Trigonal Co3Ni4Ge4 from first principles

The starting structure is that of Ni7Ge4 (P-6m2), with 3/7 of the Ni replaced by Co in one ordered arrangement.

How was it computed?
Structure relaxed by PBEsol in a DFT program. Relaxed separately: the machine-learned potential PET-OMat-S.

Computing times, on virtual CPUs of a shared Intel Xeon (Granite Rapids) server
Method | k-points | One run
PBEsol | 10×10×4 | 1.9 min on 2 CPUs
r2SCAN | 10×10×4 | 6.5 min on 1 CPU
PET-OMat-S | n/a | under 1 s on 1 CPU
One run is the wall time to compute the 11-atom cell from scratch, at fixed geometry with those k-points, plus any analysis of its bands, orbitals and charges, which differs between methods.

A machine-learned potential finds that this structure, once disturbed, distorts and gains at least 17 meV per atom. The properties listed below are for a state with no moment on Co or Ni. The density of states is a broadened average over interpolated bands, and can be 20% or more from the value at the Fermi level itself. The k-mesh alone can make changes of about 3% in the density of states, so its trend here is hardly resolved.

What does the calculation predict?
Property | Method and value
Formation energy (eV/atom) | PBEsol gives −0.247, PET-OMat-S gives −0.182
Volume per atom (Å³) | PBEsol gives 11.87, PET-OMat-S gives 12.37
Bulk modulus (GPa) | PET-OMat-S gives 166
Density of states within 0.4 eV of E_F (states/eV per atom) | PBEsol gives 0.84

It has no band gap in PBEsol, and the states at the Fermi level are mainly Co d and Ni d.

What is known of its stability?
At 0 K, PET-OMat-S finds it unstable, with imaginary vibration in a supercell of 44 atoms (down to 32i cm⁻¹).

Where are the atoms?
The crystal is trigonal, P3m1 (No. 156), with a = 3.920 Å, c = 9.815 Å. Its sites are Co 1a (0, 0, 0.877), 1c (2/3, 1/3, 0.504), 1b (1/3, 2/3, 0.244); Ni 1a (0, 0, 0.373), 1a (0, 0, 0.120), 1a (0, 0, 0.626), 1b (1/3, 2/3, 0.749); Ge 1c (2/3, 1/3, 0.247), 1c (2/3, 1/3, 0.766), 1b (1/3, 2/3, 0.000), 1b (1/3, 2/3, 0.495).